Computed properties of LaYSe3 (Fdd2)

LaYSe3 was built from Sc2Se3 (Fddd) by replacing Sc by La, then replacing 50% of the La by Y in an ordered pattern.

Method
We optimised the atoms and lattice with plane-wave HSE06 in our DFT code, keeping the symmetry. For comparison we relaxed it with r2SCAN (our DFT code) and the machine-learned potential PET-OMAD-S.

Computing times, on virtual CPUs of a shared AMD EPYC server
Method | k-points | One run
HSE06 (our DFT code) | 2×2×2 | 74 s on 2 CPUs
r2SCAN (our DFT code) | 3×3×3 | 83 s on 2 CPUs
r2SCAN+D3(BJ) (our DFT code) | 3×3×3 | 2.1 min on 4 CPUs
DSH (VASP) | 2×2×2 | not given
PET-OMAD-S | n/a | under 1 s on 1 CPU
One run is the wall time to compute the 20-atom cell from scratch, at fixed geometry with those k-points, plus any analysis of its bands, orbitals and charges, which differs between methods. One run of DSH (VASP) leaves out the run for its permittivity. Semilocal runs correct the energies, forces and stresses of HSE06 (our DFT code) for a coarse k-mesh, and a single run's time leaves them out.

The HSE06 k-mesh is coarse, which can put its gap about 0.05 eV off.

Properties
Band gap (eV): HSE06 gives 2.43, r2SCAN gives 2.05
Formation energy (eV/atom): HSE06 gives −2.181, r2SCAN gives −2.222, PET-OMAD-S gives −1.837
Volume per atom (Å³): HSE06 gives 32.09, r2SCAN gives 32.15, PET-OMAD-S gives 31.09
Bulk modulus (GPa): PET-OMAD-S gives 35
Harmonic-mean electron mass (m_e): r2SCAN gives 0.545
Harmonic-mean hole mass (m_e): r2SCAN gives 0.72

In HSE06 the gap is indirect.

Stability
At 0 K, HSE06 finds no imaginary vibration at the zone centre. Its HSE06 energy of mixing from La2Se3 and Y2Se3 in the Fddd structure is +19 meV/atom.

Structure
data_LaYSe3
_symmetry_space_group_name_H-M 'Fdd2'
_symmetry_Int_Tables_number 43
_cell_length_a 8.542
_cell_length_b 11.88
_cell_length_c 25.298
_cell_angle_alpha 90
_cell_angle_beta 90
_cell_angle_gamma 90
loop_
_atom_site_label
_atom_site_fract_x
_atom_site_fract_y
_atom_site_fract_z
La1 0 0 0.4154
Y1 0 0 0.5845
La2 0 0 0.7546
Y2 0 0 0.2454
Se1 0.2345 0.0058 0.5033
Se2 0.019 0.2384 0.5776
Se3 0.2588 0.0007 0.1691

La has 6 Se at 2.95 to 3.04 Å; Y has 6 Se at 2.84 to 2.97 Å.